Relaxed structures: Hf5Ga3

The amount of Ge in Hf5Ga3 was varied, by putting it in place of one Ga atom in cells of 32 and 16 atoms. In each cell the atoms and the lattice relaxed.

Hf5Ga3 (P63/mcm), relaxed in PBEsol (GPAW):
{"group": "P6_3/mcm", "cell": {"a": 7.939, "c": 5.631}, "sites": [["Ga", "6g", 0, 0.3939, 0.75], ["Hf", "4d", "1/3", "2/3", 0], ["Hf", "6g", 0, 0.2407, 0.25]]}

Ge substituting for Ga in Hf5Ga3 (P63/mcm), 8.33% Ge, relaxed in PBEsol (GPAW):
{"group": "Amm2", "cell": {"a": 11.224, "b": 13.751, "c": 7.941}, "sites": [["Ga", "2b", 0.5, 0, 0.6052], ["Ga", "4c", 0.2523, 0, 0.3926], ["Ga", "4d", 0, 0.1965, 0.1966], ["Ga", "4e", 0.5, 0.1966, 0.1971], ["Ga", "8f", 0.2492, 0.1969, 0.8031], ["Ge", "2a", 0, 0, 0.6102], ["Hf", "2a", 0, 0, 0.2439], ["Hf", "2b", 0.5, 0, 0.2404], ["Hf", "4c", 0.2487, 0, 0.7573], ["Hf", "4d", 0, 0.1214, 0.8799], ["Hf", "4e", 0.5, 0.1201, 0.8793], ["Hf", "8f", 0.1248, 0.1658, 0.5003], ["Hf", "8f", 0.2488, 0.1206, 0.12], ["Hf", "8f", 0.3749, 0.1676, 0.5002]]}

Ge substituting for Ga in Hf5Ga3 (P63/mcm), 16.7% Ge, relaxed in PBEsol (GPAW):
16
Lattice="0 0 5.5944 7.9431 0 0 3.9715 6.8756 0" pbc="T T T"
Hf 3.976 2.292 0.001
Hf 7.947 4.584 0.001
Hf 1.936 0 1.399
Ge 4.84 0 1.399
Hf 6.987 1.665 1.399
Ga 1.564 2.699 1.399
Ga 5.535 4.177 1.399
Hf 3.016 5.211 1.399
Hf 3.976 2.292 2.796
Hf 7.947 4.584 2.796
Ga 3.106 0 4.196
Hf 6 0 4.196
Hf 8.892 1.662 4.196
Ga 6.38 2.707 4.196
Ga 2.409 4.168 4.196
Hf 4.92 5.214 4.196
